Relaxed structures: Zr2Ti4NbN7

The amount of Sn in Zr2Ti4NbN7 was varied, by putting it in place of one Ti atom (site 2 of 2) in cells of 42 and 14 atoms. In each cell the atoms and the lattice relaxed.

Zr2Ti4NbN7 (R-3m), relaxed in r2SCAN:
{"group": "R-3m", "cell": {"a": 3.086, "c": 52.962}, "sites": [["N", "3a", 0, 0, 0], ["N", "6c", 0, 0, 0.1419], ["N", "6c", 0, 0, 0.2882], ["N", "6c", 0, 0, 0.4237], ["Nb", "3b", 0, 0, 0.5], ["Ti", "6c", 0, 0, 0.0678], ["Ti", "6c", 0, 0, 0.3561], ["Zr", "6c", 0, 0, 0.217]]}

Zr2Ti4NbN7 (R-3m), relaxed in PBEsol:
{"group": "R-3m", "cell": {"a": 3.063, "c": 52.596}, "sites": [["N", "3a", 0, 0, 0], ["N", "6c", 0, 0, 0.1421], ["N", "6c", 0, 0, 0.2882], ["N", "6c", 0, 0, 0.4236], ["Nb", "3b", 0, 0, 0.5], ["Ti", "6c", 0, 0, 0.0678], ["Ti", "6c", 0, 0, 0.356], ["Zr", "6c", 0, 0, 0.217]]}

Zr2Ti4NbN7 (R-3m), relaxed in r2SCAN+SOC:
{"group": "R-3m", "cell": {"a": 3.086, "c": 52.964}, "sites": [["N", "3a", 0, 0, 0], ["N", "6c", 0, 0, 0.1419], ["N", "6c", 0, 0, 0.2882], ["N", "6c", 0, 0, 0.4237], ["Nb", "3b", 0, 0, 0.5], ["Ti", "6c", 0, 0, 0.0678], ["Ti", "6c", 0, 0, 0.3561], ["Zr", "6c", 0, 0, 0.217]]}

Zr2Ti4NbN7 (R-3m), relaxed in HSE06:
{"group": "R-3m", "cell": {"a": 3.063, "c": 52.749}, "sites": [["N", "3a", 0, 0, 0], ["N", "6c", 0, 0, 0.1419], ["N", "6c", 0, 0, 0.2882], ["N", "6c", 0, 0, 0.4235], ["Nb", "3b", 0, 0, 0.5], ["Ti", "6c", 0, 0, 0.0679], ["Ti", "6c", 0, 0, 0.3559], ["Zr", "6c", 0, 0, 0.217]]}

Sn substituting for Ti (site 2 of 2) in Zr2Ti4NbN7 (R-3m), 8.33% Sn, relaxed in r2SCAN:
42
Lattice="4.6584 -2.6895 -0.0003 4.6579 2.6887 -0.0001 -1.5536 0.897 17.712" pbc="T T T"
N -0.001 0.001 0.029
N 3.106 -0.001 0.03
N 6.212 -0.001 0.03
Ti 1.54 -0.889 1.3
Ti 4.67 -0.89 1.306
Ti 3.105 1.779 1.306
N 3.107 -1.794 2.45
N 1.552 0.897 2.436
N 4.657 0.896 2.436
Ti 0.016 -0.009 3.622
Ti 3.103 0.016 3.62
Ti 6.196 -0.007 3.62
N 1.55 -0.895 4.842
N 4.66 -0.896 4.842
N 3.106 1.79 4.842
Zr 3.106 -1.793 6.196
Zr 1.553 0.897 6.211
Zr 4.658 0.895 6.211
N -0.001 0 7.533
N 3.102 -0.004 7.534
N 6.213 0.004 7.534
Nb 1.552 -0.896 8.836
Nb 4.656 -0.897 8.824
Nb 3.105 1.794 8.824
N 3.103 -1.792 10.142
N 1.552 0.895 10.142
N 4.659 0.897 10.142
Zr -0.007 0.004 11.501
Zr 3.112 0.003 11.503
Zr 6.211 -0.008 11.503
N 1.551 -0.895 12.856
N 4.659 -0.896 12.879
N 3.105 1.792 12.879
Ti 3.105 -1.793 14.017
Ti 1.549 0.895 14.017
Ti 4.657 0.899 14.017
N 0.009 -0.005 15.285
N 3.096 -0.004 15.282
N 6.209 0.01 15.282
Sn 1.553 -0.897 16.525
Ti 4.659 -0.896 16.495
Ti 3.105 1.791 16.495

Sn substituting for Ti (site 2 of 2) in Zr2Ti4NbN7 (R-3m), 8.33% Sn, relaxed in PBEsol:
42
Lattice="4.6255 -2.6705 -0.0006 4.6248 2.6693 -0.0003 -1.5434 0.8911 17.6009" pbc="T T T"
N 0.005 -0.003 0.038
N 3.084 0.006 0.039
N 6.162 -0.005 0.039
Ti 1.533 -0.885 1.29
Ti 4.634 -0.885 1.295
Ti 3.083 1.77 1.295
N 3.085 -1.781 2.437
N 1.541 0.891 2.423
N 4.623 0.889 2.423
Ti 0.013 -0.008 3.604
Ti 3.081 0.013 3.603
Ti 6.154 -0.005 3.603
N 1.541 -0.89 4.803
N 4.626 -0.891 4.803
N 3.084 1.779 4.803
Zr 3.083 -1.78 6.158
Zr 1.542 0.89 6.167
Zr 4.625 0.889 6.167
N -0.001 0 7.498
N 3.081 -0.002 7.498
N 6.167 0.002 7.498
Nb 1.542 -0.89 8.779
Nb 4.623 -0.89 8.772
Nb 3.082 1.782 8.772
N 3.081 -1.779 10.068
N 1.54 0.888 10.069
N 4.626 0.891 10.068
Zr -0.008 0.005 11.427
Zr 3.089 0.003 11.428
Zr 6.167 -0.008 11.428
N 1.539 -0.889 12.779
N 4.625 -0.889 12.798
N 3.082 1.779 12.798
Ti 3.085 -1.781 13.927
Ti 1.538 0.893 13.926
Ti 4.62 0.89 13.926
N -0.001 0.001 15.181
N 3.083 0.001 15.179
N 6.165 -0.001 15.178
Sn 1.541 -0.89 16.415
Ti 4.625 -0.889 16.4
Ti 3.082 1.779 16.4

Sn substituting for Ti (site 2 of 2) in Zr2Ti4NbN7 (R-3m), 8.33% Sn, relaxed in r2SCAN+SOC:
42
Lattice="4.6582 -2.6894 -0.0003 4.6577 2.6886 -0.0001 -1.5535 0.8969 17.7119" pbc="T T T"
N -0.001 0.001 0.029
N 3.106 -0.001 0.03
N 6.212 -0.001 0.03
Ti 1.54 -0.889 1.3
Ti 4.671 -0.89 1.306
Ti 3.106 1.778 1.306
N 1.552 0.897 2.436
N 4.657 0.896 2.436
N 3.107 -1.794 2.45
Ti 0.017 -0.01 3.622
Ti 3.103 0.016 3.62
Ti 6.196 -0.007 3.62
N 1.551 -0.895 4.842
N 4.66 -0.896 4.842
N 3.106 1.79 4.842
Zr 3.106 -1.793 6.196
Zr 1.553 0.896 6.211
Zr 4.658 0.896 6.211
N 0 0 7.534
N 3.102 -0.004 7.534
N 6.213 0.004 7.534
Nb 1.553 -0.896 8.836
Nb 4.657 -0.896 8.824
Nb 3.104 1.793 8.824
N 3.103 -1.792 10.142
N 1.552 0.895 10.142
N 4.658 0.897 10.142
Zr -0.008 0.004 11.501
Zr 3.112 0.003 11.503
Zr 6.211 -0.008 11.503
N 1.55 -0.895 12.856
N 4.658 -0.896 12.879
N 3.105 1.792 12.879
Ti 3.105 -1.793 14.017
Ti 1.549 0.895 14.017
Ti 4.657 0.9 14.016
N 0.009 -0.005 15.285
N 3.096 -0.004 15.282
N 6.209 0.01 15.282
Sn 1.553 -0.897 16.525
Ti 4.659 -0.896 16.495
Ti 3.105 1.791 16.495

Sn substituting for Ti (site 2 of 2) in Zr2Ti4NbN7 (R-3m), 8.33% Sn, relaxed in HSE06:
42
Lattice="4.6336 -2.6752 -0.0002 4.6329 2.674 -0.0001 -1.545 0.892 17.6068" pbc="T T T"
N 0.013 -0.007 0.026
N 3.089 0.014 0.028
N 6.166 -0.008 0.027
Ti 1.49 -0.86 1.3
Ti 4.683 -0.859 1.314
Ti 3.085 1.724 1.314
N 3.089 -1.783 2.431
N 1.542 0.891 2.43
N 4.632 0.894 2.43
Ti 0.049 -0.028 3.596
Ti 6.131 -0.024 3.594
Ti 3.086 0.052 3.594
N 1.535 -0.887 4.818
N 4.642 -0.888 4.823
N 3.089 1.773 4.823
Zr 3.088 -1.783 6.153
Zr 1.546 0.891 6.21
Zr 4.634 0.89 6.21
N -0.005 0.003 7.492
N 3.08 -0.021 7.493
N 6.191 0.018 7.493
Nb 1.538 -0.888 8.812
Nb 4.638 -0.889 8.762
Nb 3.088 1.777 8.762
N 3.098 -1.788 10.081
N 1.544 0.903 10.089
N 4.623 0.886 10.089
Zr -0.001 0.001 11.414
Zr 3.09 0.002 11.417
Zr 6.176 -0.003 11.417
N 1.543 -0.891 12.75
N 4.635 -0.893 12.802
N 3.09 1.782 12.802
Ti 3.05 -1.761 13.949
Ti 1.542 0.843 13.951
Ti 4.674 0.918 13.951
N 0.022 -0.013 15.188
N 3.067 -0.012 15.182
N 6.177 0.024 15.182
Ti 4.637 -0.891 16.327
Ti 3.089 1.779 16.328
Sn 1.546 -0.893 16.476

Sn substituting for Ti (site 2 of 2) in Zr2Ti4NbN7 (R-3m), 25% Sn, relaxed in r2SCAN:
14
Lattice="-3.1176 0 0 1.5588 -2.6999 0 1.5588 0.9 19.6329" pbc="T T T"
N 0 0 1.093
Ti -1.559 -0.9 1.967
N 0 -1.8 3.301
Ti 0 0 4.499
N -1.559 -0.9 5.655
Zr 0 -1.8 7.004
N 0 0 8.371
Nb -1.559 -0.9 9.701
N 0 -1.8 10.967
Zr 0 0 12.254
N 1.559 -0.9 13.577
Ti 0 -1.8 15.001
N 0 0 15.783
Sn 1.559 -0.9 18.441

Sn substituting for Ti (site 2 of 2) in Zr2Ti4NbN7 (R-3m), 25% Sn, relaxed in PBEsol:
14
Lattice="-3.0927 0 0 1.5464 -2.6784 0 1.5464 0.8928 19.2401" pbc="T T T"
N 0 0 0.911
Ti -1.546 -0.893 1.91
N 0 -1.786 3.142
Ti 0 0 4.343
N -1.546 -0.893 5.499
Zr 0 -1.786 6.842
N 0 0 8.199
Nb -1.546 -0.893 9.502
N 0 -1.786 10.759
Zr 0 0 12.059
N 1.546 -0.893 13.385
Ti 0 -1.786 14.768
N 0 0 15.583
Sn 1.546 -0.893 18.158

Sn substituting for Ti (site 2 of 2) in Zr2Ti4NbN7 (R-3m), 25% Sn, relaxed in r2SCAN+SOC:
14
Lattice="-3.1175 0 0 1.5587 -2.6998 0 1.5587 0.8999 19.6343" pbc="T T T"
N 0 0 1.093
Ti -1.559 -0.9 1.968
N 0 -1.8 3.302
Ti 0 0 4.5
N -1.559 -0.9 5.655
Zr 0 -1.8 7.004
N 0 0 8.371
Nb -1.559 -0.9 9.701
N 0 -1.8 10.968
Zr 0 0 12.255
N 1.559 -0.9 13.578
Ti 0 -1.8 15.002
N 0 0 15.784
Sn 1.559 -0.9 18.443

Sn substituting for Ti (site 2 of 2) in Zr2Ti4NbN7 (R-3m), 25% Sn, relaxed in HSE06:
14
Lattice="-3.0979 0 0 1.5489 -2.6828 0 1.5489 0.8943 19.5934" pbc="T T T"
N 0 0 1.108
Ti -1.549 -0.894 1.97
N 0 -1.789 3.3
Ti 0 0 4.515
N -1.549 -0.894 5.629
Zr 0 -1.789 6.98
N 0 0 8.368
Nb -1.549 -0.894 9.695
N 0 -1.789 10.941
Zr 0 0 12.218
N 1.549 -0.894 13.55
Ti 0 -1.789 14.959
N 0 0 15.741
Sn 1.549 -0.894 18.38
